Relaxed structures: Ni3Sn

Superlattices of Ni3Sn and Ni3Sb were built with (111) interfaces. Each has n planes of Sn and then n of Sb, and n was varied. Each stands free: its atoms and lattice relaxed, so the two kinds of layer share one in-plane lattice. The two pure crystals are given unstrained, in the same structure.

Ni6SnSb (Fm-3m), 1 + 1 superlattice, relaxed in PBEsol (VASP):
{"group": "Fm-3m", "cell": {"a": 7.354}, "sites": [["Ni", "24d", 0, 0.25, 0.25], ["Sb", "4a", 0, 0, 0], ["Sn", "4b", 0, 0, 0.5]]}

Ni6SnSb (R-3m), 2 + 2 superlattice, relaxed in PBEsol (VASP):
{"group": "R-3m", "cell": {"a": 5.202, "c": 25.46}, "sites": [["Ni", "18h", 0.0002, 0.5001, 0.1247], ["Ni", "18h", 0.0004, 0.5002, 0.3747], ["Sb", "6c", 0, 0, 0.3755], ["Sn", "6c", 0, 0, 0.1254]]}
